Cubic Fe7Mo from first principles

This crystal was derived from Fe (Im-3m) by replacing 12.5% of the Fe by Co in an ordered pattern, then replacing Co by Mo.

Method
PBEsol: plane-wave DFT (VASP), gave the structure
MACE-MPA-0: machine-learned potential, relaxed for itself
LDA (VWN): all-electron DFT (FLEUR), at the PBEsol geometry

Computing times, on virtual CPUs of a shared server
Method | k-points | One run
PBEsol (VASP) | 10×10×10 | not given
LDA (VWN) (FLEUR) | 10×10×10 | 9.8 min on 4 CPUs
MACE-MPA-0 | n/a | under 1 s on 1 CPU
One run is the wall time to compute the 8-atom cell from scratch, at fixed geometry with those k-points, plus any analysis of its bands, orbitals and charges, which differs between methods.

The density of states is a broadened average over interpolated bands, and can be 20% or more from the value at the Fermi level itself. The spins were started parallel, and another order may lie lower.

Structure
The crystal is cubic (Im-3m). Its primitive cell in POSCAR format:
Fe7Mo
1.0
-2.8365 2.8365 2.8365
2.8365 -2.8365 2.8365
2.8365 2.8365 -2.8365
Mo Fe
1 7
Direct
0 0 0
0 0 0.5
0 0.5 0
0 0.5 0.5
0.5 0 0
0.5 0 0.5
0.5 0.5 0
0.5 0.5 0.5

Properties
Property | Method and value
Formation energy (eV/atom) | MACE-MPA-0 gives 0.068
Spin moment per atom (μB) | LDA (VWN) gives 1.70
Volume per atom (Å³) | MACE-MPA-0 gives 12.18
Bulk modulus (GPa) | MACE-MPA-0 gives 192
Density of states at E_F (states/eV per atom) | LDA (VWN) gives 0.74

Stability
At 0 K, MACE-MPA-0 finds no imaginary vibration in a supercell of 64 atoms. In PBEsol it is unstable against its elements.